Relaxed structures: RbLiCrO4

In RbLiCrO4, one Li atom in 6 was replaced by Zn, Pt or Hg. All runs used one cell of 42 atoms, in which the atoms and the lattice relaxed.

Zn substituting for Li in RbLiCrO4 (P63), 1 in 6, spin-polarized, relaxed in r2SCAN:
{"group": "P3", "cell": {"a": 9.311, "c": 9.209}, "sites": [["Cr", "1a", 0, 0, 0.2027], ["Cr", "1b", "1/3", "2/3", 0.2035], ["Cr", "1c", "2/3", "1/3", 0.2055], ["Cr", "3d", 0.0006, 0.6669, 0.7034], ["Li", "1b", "1/3", "2/3", 0.8134], ["Li", "1c", "2/3", "1/3", 0.8168], ["Li", "3d", 0.0005, 0.6672, 0.3172], ["O", "1a", 0, 0, 0.0219], ["O", "1b", "1/3", "2/3", 0.0249], ["O", "1c", "2/3", "1/3", 0.0272], ["O", "3d", 0.0964, 0.8661, 0.762], ["O", "3d", 0.1046, 0.5766, 0.757], ["O", "3d", 0.1917, 0.1024, 0.2593], ["O", "3d", 0.2296, 0.7556, 0.2603], ["O", "3d", 0.3308, 0.3278, 0.5247], ["O", "3d", 0.4358, 0.2456, 0.766], ["O", "3d", 0.5621, 0.4215, 0.262], ["Rb", "3d", 0.0001, 0.3432, 0.0001], ["Rb", "3d", 0.3371, 0.0002, 0.501], ["Zn", "1a", 0, 0, 0.8089]]}

Zn substituting for Li in RbLiCrO4 (P63), 1 in 6, spin-polarized, relaxed in PBEsol:
{"group": "P3", "cell": {"a": 9.298, "c": 9.177}, "sites": [["Cr", "1a", 0, 0, 0.2042], ["Cr", "1b", "1/3", "2/3", 0.2047], ["Cr", "1c", "2/3", "1/3", 0.2042], ["Cr", "3d", 0.3337, 0.3337, 0.7032], ["Li", "1a", 0, 0, 0.8146], ["Li", "1b", "1/3", "2/3", 0.8163], ["Li", "3d", 0.3343, 0.3336, 0.315], ["O", "1a", 0, 0, 0.0245], ["O", "1b", "1/3", "2/3", 0.0253], ["O", "1c", "2/3", "1/3", 0.0215], ["O", "3d", 0.0002, 0.6636, 0.5241], ["O", "3d", 0.0902, 0.8598, 0.7596], ["O", "3d", 0.1014, 0.5758, 0.764], ["O", "3d", 0.1935, 0.1031, 0.2614], ["O", "3d", 0.2301, 0.7569, 0.2617], ["O", "3d", 0.4369, 0.2368, 0.7604], ["O", "3d", 0.5655, 0.4253, 0.2612], ["Rb", "3d", 0.003, 0.3332, 0.4985], ["Rb", "3d", 0.008, 0.3327, 0.0032], ["Zn", "1c", "2/3", "1/3", 0.8109]]}

Zn substituting for Li in RbLiCrO4 (P63), 1 in 6, spin-polarized, relaxed in r2SCAN+rVV10:
{"group": "P3", "cell": {"a": 9.221, "c": 9.167}, "sites": [["Cr", "1a", 0, 0, 0.2033], ["Cr", "1b", "1/3", "2/3", 0.2055], ["Cr", "1c", "2/3", "1/3", 0.203], ["Cr", "3d", 0.0004, 0.6678, 0.7033], ["Li", "1a", 0, 0, 0.8131], ["Li", "1b", "1/3", "2/3", 0.8166], ["Li", "3d", 0.333, 0.3326, 0.3167], ["O", "1a", 0, 0, 0.024], ["O", "1b", "1/3", "2/3", 0.0265], ["O", "1c", "2/3", "1/3", 0.0214], ["O", "3d", 0.0941, 0.864, 0.7569], ["O", "3d", 0.1013, 0.576, 0.766], ["O", "3d", 0.1947, 0.1022, 0.2601], ["O", "3d", 0.2301, 0.7581, 0.262], ["O", "3d", 0.3381, 0.336, 0.5238], ["O", "3d", 0.4341, 0.2334, 0.762], ["O", "3d", 0.5654, 0.4257, 0.2597], ["Rb", "3d", 0.0033, 0.3338, 0.5019], ["Rb", "3d", 0.0091, 0.3335, 0.0015], ["Zn", "1c", "2/3", "1/3", 0.8079]]}

Pt substituting for Li in RbLiCrO4 (P63), 1 in 6, spin-polarized, relaxed in r2SCAN:
42
Lattice="0.0978 -0.06 9.313 -0.0974 9.5673 -0.0604 -7.7005 -4.6984 -0.0552" pbc="T T T"
Rb -2.332 4.689 0.073
Rb -7.794 4.866 0.096
Li -5.129 3.345 1.519
Li -2.876 -1.419 1.7
O -3.802 1.978 1.671
O -7.317 0.347 1.878
O -4.353 5.049 2.018
O -5.061 -1.69 2.135
Pt -7.105 -1.618 2.231
O -6.894 2.984 2.246
O -1.703 6.748 2.25
O -1.384 2.904 2.433
O -2.004 0.197 2.459
O -6.778 -3.51 2.598
Cr -2.559 1.712 2.691
Cr -0.16 6.434 2.71
Cr -5.147 6.238 2.824
O -3.107 1.835 4.231
O -0.11 6.235 4.337
O -4.838 6.366 4.429
Rb -5.18 -0.148 4.714
Rb -2.5 4.648 4.797
Rb -0.136 9.316 4.762
O -0.78 2.187 5.965
Li -2.617 1.627 6.15
Li -7.655 1.637 6.305
Li -5.07 6.366 6.345
O -2.967 -0.252 6.646
O -5.797 1.893 6.654
O -5.718 4.592 6.708
O -6.097 -1.754 6.939
O -3.474 3.136 7.038
O -0.48 4.647 7.008
O -3.279 6.648 6.998
Cr -0.034 3.063 7.138
O -0.9 7.832 7.13
Cr -5.084 3.213 7.322
Cr -2.406 -1.552 7.491
O -0.493 2.525 8.594
O -5.334 3.189 8.943
O -2.621 -1.287 9.103
Rb -5.189 0.151 9.061

Pt substituting for Li in RbLiCrO4 (P63), 1 in 6, spin-polarized, relaxed in PBEsol:
42
Lattice="0.087 -0.0675 9.2808 -0.1055 9.5357 -0.068 -7.7238 -4.6765 -0.0419" pbc="T T T"
Rb -2.336 4.592 0.089
Rb -0.127 9.497 0.161
Li -5.14 3.345 1.527
O -3.763 2.016 1.62
Li -2.864 -1.429 1.685
O -7.311 0.324 1.917
O -4.344 5.051 2.017
O -5.086 -1.677 2.122
Pt -7.11 -1.621 2.243
O -1.684 6.716 2.166
O -6.894 2.97 2.264
O -2.023 0.188 2.464
O -1.345 2.882 2.457
O -6.786 -3.514 2.59
Cr -2.555 1.717 2.68
Cr -0.16 6.403 2.695
Cr -5.167 6.226 2.811
O -3.147 1.852 4.207
O -0.173 6.224 4.329
O -4.848 6.351 4.415
Rb -5.205 -0.13 4.704
Rb -0.138 9.286 4.736
Rb -2.535 4.632 4.811
O -0.804 2.158 5.949
Li -2.645 1.62 6.119
Li -7.72 1.633 6.306
Li -5.107 6.356 6.33
O -3.013 -0.251 6.592
O -5.852 1.868 6.65
O -5.754 4.571 6.654
O -6.134 -1.721 6.897
O -3.515 3.11 7.02
O -0.532 4.62 7.005
O -3.313 6.622 6.98
Cr -0.05 3.043 7.113
O -0.935 7.828 7.093
Cr -5.131 3.198 7.298
Cr -2.438 -1.533 7.459
O -0.473 2.483 8.577
O -5.387 3.204 8.921
Rb -5.215 0.151 9.044
O -2.658 -1.24 9.068

Pt substituting for Li in RbLiCrO4 (P63), 1 in 6, spin-polarized, relaxed in r2SCAN+rVV10:
42
Lattice="0.1078 -0.0564 9.2243 -0.0984 9.5235 -0.0565 -7.577 -4.6749 -0.0659" pbc="T T T"
Rb -7.555 -4.653 0.14
Rb -2.291 4.716 0.066
Li -5.062 3.318 1.506
O -3.789 1.916 1.64
Li -2.874 -1.391 1.702
O -7.215 0.373 1.799
O -4.286 4.999 2.011
O -4.954 -1.674 2.079
Pt -6.999 -1.588 2.174
O -6.827 3.012 2.213
O -1.74 6.709 2.283
O -1.398 2.919 2.392
O -1.959 0.194 2.467
O -6.685 -3.475 2.57
Cr -2.543 1.701 2.667
Cr -0.179 6.413 2.686
Cr -5.057 6.218 2.792
O -3.102 1.845 4.201
O -0.077 6.183 4.306
O -4.749 6.37 4.394
Rb -5.099 -0.177 4.659
Rb -2.45 4.625 4.733
Rb -0.147 9.263 4.72
O -0.737 2.216 5.838
Li -2.562 1.625 6.091
Li -7.493 1.629 6.232
Li -4.965 6.331 6.298
O -2.879 -0.263 6.555
O -5.637 1.867 6.555
O -5.617 4.569 6.615
O -5.971 -1.773 6.936
O -3.179 6.591 6.94
O -3.355 3.155 6.99
O -0.44 4.639 6.968
Cr -0.035 3.043 7.072
O -0.817 7.797 7.091
Cr -4.97 3.202 7.24
Cr -2.424 7.971 7.367
O -0.576 2.475 8.488
Rb -5.095 0.165 8.943
O -5.251 3.171 8.853
O -2.558 -1.273 9.027

Hg substituting for Li in RbLiCrO4 (P63), 1 in 6, spin-polarized, relaxed in r2SCAN:
{"group": "P3", "cell": {"a": 9.484, "c": 9.092}, "sites": [["Cr", "1a", 0, 0, 0.2041], ["Cr", "1b", "1/3", "2/3", 0.2], ["Cr", "1c", "2/3", "1/3", 0.2119], ["Cr", "3d", 0.0082, 0.65, 0.7065], ["Hg", "1a", 0, 0, 0.7415], ["Li", "1b", "1/3", "2/3", 0.8083], ["Li", "1c", "2/3", "1/3", 0.8195], ["Li", "3d", 0.0051, 0.668, 0.3152], ["O", "1a", 0, 0, 0.0243], ["O", "1b", "1/3", "2/3", 0.0197], ["O", "1c", "2/3", "1/3", 0.0316], ["O", "3d", 0.007, 0.6699, 0.5274], ["O", "3d", 0.1018, 0.5499, 0.7481], ["O", "3d", 0.1095, 0.8332, 0.7809], ["O", "3d", 0.189, 0.1102, 0.2618], ["O", "3d", 0.2316, 0.7543, 0.2576], ["O", "3d", 0.4451, 0.265, 0.7667], ["O", "3d", 0.5608, 0.4167, 0.2688], ["Rb", "3d", 0.3284, 0.0045, 0.4952], ["Rb", "3d", 0.3382, 0.0096, 0.0058]]}

Hg substituting for Li in RbLiCrO4 (P63), 1 in 6, spin-polarized, relaxed in PBEsol:
{"group": "P3", "cell": {"a": 9.458, "c": 9.115}, "sites": [["Cr", "1a", 0, 0, 0.7903], ["Cr", "1b", "1/3", "2/3", 0.7917], ["Cr", "1c", "2/3", "1/3", 0.7998], ["Cr", "3d", 0.341, 0.0247, 0.295], ["Hg", "1b", "1/3", "2/3", 0.2449], ["Li", "1a", 0, 0, 0.1812], ["Li", "1c", "2/3", "1/3", 0.1911], ["Li", "3d", 0.3367, 0.0049, 0.6854], ["O", "1a", 0, 0, 0.9704], ["O", "1b", "1/3", "2/3", 0.9719], ["O", "1c", "2/3", "1/3", 0.9801], ["O", "3d", 0.0578, 0.5039, 0.2265], ["O", "3d", 0.0711, 0.2244, 0.2311], ["O", "3d", 0.1904, 0.0881, 0.7335], ["O", "3d", 0.2242, 0.4768, 0.7343], ["O", "3d", 0.337, 0.0079, 0.4746], ["O", "3d", 0.4344, 0.2185, 0.2499], ["O", "3d", 0.5647, 0.1431, 0.7423], ["Rb", "3d", 0.0038, 0.6743, 0.9949], ["Rb", "3d", 0.0075, 0.6683, 0.5044]]}

Hg substituting for Li in RbLiCrO4 (P63), 1 in 6, spin-polarized, relaxed in r2SCAN+rVV10:
{"group": "P3", "cell": {"a": 9.395, "c": 9.014}, "sites": [["Cr", "1a", 0, 0, 0.2003], ["Cr", "1b", "1/3", "2/3", 0.2012], ["Cr", "1c", "2/3", "1/3", 0.2132], ["Cr", "3d", 0.3252, 0.016, 0.7072], ["Hg", "1b", "1/3", "2/3", 0.735], ["Li", "1a", 0, 0, 0.8071], ["Li", "1c", "2/3", "1/3", 0.8188], ["Li", "3d", 0.0031, 0.3297, 0.3143], ["O", "1a", 0, 0, 0.0186], ["O", "1b", "1/3", "2/3", 0.02], ["O", "1c", "2/3", "1/3", 0.0315], ["O", "3d", 0.0079, 0.3314, 0.5269], ["O", "3d", 0.0927, 0.1914, 0.2581], ["O", "3d", 0.1423, 0.5574, 0.2591], ["O", "3d", 0.1673, 0.3897, 0.7849], ["O", "3d", 0.233, 0.1195, 0.7482], ["O", "3d", 0.4757, 0.2272, 0.2705], ["O", "3d", 0.5163, 0.1109, 0.7654], ["Rb", "3d", 0.0048, 0.6595, 0.4969], ["Rb", "3d", 0.3442, 0.3385, 0.0077]]}
